Relaxed structures: Zr3In2Al

In Zr3In2Al, one Al atom in 4 was replaced by Zn, Sn or Tl. All runs used one cell of 24 atoms, in which the atoms and the lattice relaxed.

Zr3In2Al (P4/mmm), relaxed in r2SCAN:
{"group": "P4/mmm", "cell": {"a": 3.102, "c": 13.115}, "sites": [["Al", "1d", 0.5, 0.5, 0.5], ["In", "2h", 0.5, 0.5, 0.1722], ["Zr", "1a", 0, 0, 0], ["Zr", "2g", 0, 0, 0.3472]]}

Zn substituting for Al in Zr3In2Al (P4/mmm), 1 in 4, relaxed in r2SCAN:
{"group": "I4/mmm", "cell": {"a": 6.206, "c": 26.133}, "sites": [["Al", "2a", 0, 0, 0], ["Al", "4c", 0, 0.5, 0], ["In", "4e", 0, 0, 0.1638], ["In", "4e", 0, 0, 0.3363], ["In", "8g", 0, 0.5, 0.1637], ["Zn", "2b", 0, 0, 0.5], ["Zr", "8f", 0.25, 0.25, 0.25], ["Zr", "16m", 0.2495, 0.2495, 0.424]]}

Zn substituting for Al in Zr3In2Al (P4/mmm), 1 in 4, relaxed in PBEsol:
{"group": "I4/mmm", "cell": {"a": 6.142, "c": 25.891}, "sites": [["Al", "2a", 0, 0, 0], ["Al", "4c", 0, 0.5, 0], ["In", "4e", 0, 0, 0.1638], ["In", "4e", 0, 0, 0.3363], ["In", "8g", 0, 0.5, 0.1637], ["Zn", "2b", 0, 0, 0.5], ["Zr", "8f", 0.25, 0.25, 0.25], ["Zr", "16m", 0.2494, 0.2494, 0.4238]]}

Sn substituting for Al in Zr3In2Al (P4/mmm), 1 in 4, relaxed in r2SCAN:
{"group": "I4/mmm", "cell": {"a": 6.223, "c": 26.343}, "sites": [["Al", "2a", 0, 0, 0], ["Al", "4c", 0, 0.5, 0], ["In", "4e", 0, 0, 0.1648], ["In", "4e", 0, 0, 0.3359], ["In", "8g", 0, 0.5, 0.1644], ["Sn", "2b", 0, 0, 0.5], ["Zr", "8f", 0.25, 0.25, 0.25], ["Zr", "16m", 0.2475, 0.2475, 0.0777]]}

Sn substituting for Al in Zr3In2Al (P4/mmm), 1 in 4, relaxed in PBEsol:
{"group": "I4/mmm", "cell": {"a": 6.167, "c": 26.039}, "sites": [["Al", "2a", 0, 0, 0], ["Al", "4c", 0, 0.5, 0], ["In", "4e", 0, 0, 0.1649], ["In", "4e", 0, 0, 0.3358], ["In", "8g", 0, 0.5, 0.1645], ["Sn", "2b", 0, 0, 0.5], ["Zr", "8f", 0.25, 0.25, 0.25], ["Zr", "16m", 0.2475, 0.2475, 0.0779]]}

Tl substituting for Al in Zr3In2Al (P4/mmm), 1 in 4, relaxed in r2SCAN:
{"group": "I4/mmm", "cell": {"a": 6.229, "c": 26.366}, "sites": [["Al", "2a", 0, 0, 0], ["Al", "4c", 0, 0.5, 0], ["In", "4e", 0, 0, 0.1651], ["In", "4e", 0, 0, 0.3358], ["In", "8g", 0, 0.5, 0.1647], ["Tl", "2b", 0, 0, 0.5], ["Zr", "8f", 0.25, 0.25, 0.25], ["Zr", "16m", 0.2472, 0.2472, 0.0784]]}

Tl substituting for Al in Zr3In2Al (P4/mmm), 1 in 4, relaxed in PBEsol:
{"group": "I4/mmm", "cell": {"a": 6.171, "c": 26.07}, "sites": [["Al", "2a", 0, 0, 0], ["Al", "4c", 0, 0.5, 0], ["In", "4e", 0, 0, 0.1652], ["In", "4e", 0, 0, 0.3357], ["In", "8g", 0, 0.5, 0.1648], ["Tl", "2b", 0, 0, 0.5], ["Zr", "8f", 0.25, 0.25, 0.25], ["Zr", "16m", 0.2472, 0.2472, 0.0786]]}
